Relaxed structures: Al3GaN2As2

Shear strain was applied to Al3GaN2As2 between [001] and [010]. The strain is the decrease of the right angle between them, in hundredths of a radian. Indices refer to the conventional cell of the ordered crystal (Fmm2). On the tetragonal axes of the simpler crystal in which Al and Ga aren't told apart, [001] is of the type <001> and [010] is of the type <100>. Only the atoms relaxed in the strained cells.

Al3GaN2As2 (Fmm2), +1.5% shear strain between [001] and [010], relaxed in PBE (VASP):
{"group": "Cm", "cell": {"a": 7.273, "b": 7.05, "c": 6.21, "beta": 124.98}, "sites": [["Al", "2a", 0.0843, 0, 0.6725], ["Al", "4b", 0.157, 0.25, 0.3137], ["As", "4b", 0.2549, 0.2393, 0.0056], ["Ga", "2a", 0.1003, 0.5, 0.7041], ["N", "2a", 0.2369, 0, 0.4922], ["N", "2a", 0.2546, 0.5, 0.4925]]}

Al3GaN2As2 (Fmm2), +3% shear strain between [001] and [010], relaxed in PBE (VASP):
{"group": "Cm", "cell": {"a": 7.273, "b": 7.05, "c": 6.166, "beta": 124.41}, "sites": [["Al", "2a", 0.4176, 0.5, 0.3274], ["Al", "4b", 0.3428, 0.25, 0.6862], ["As", "4b", 0.2431, 0.2607, 0.9945], ["Ga", "2a", 0.4012, 0, 0.2956], ["N", "2a", 0.2458, 0, 0.5074], ["N", "2a", 0.2637, 0.5, 0.5081]]}

Al3GaN2As2 (Fmm2), +4.5% shear strain between [001] and [010], relaxed in PBE (VASP):
{"group": "Cm", "cell": {"a": 7.274, "b": 7.05, "c": 6.121, "beta": 123.83}, "sites": [["Al", "2a", 0.4194, 0.5, 0.3273], ["Al", "4b", 0.3425, 0.2501, 0.6861], ["As", "4b", 0.2411, 0.2608, 0.9948], ["Ga", "2a", 0.4028, 0, 0.2953], ["N", "2a", 0.2461, 0, 0.5073], ["N", "2a", 0.2644, 0.5, 0.5084]]}
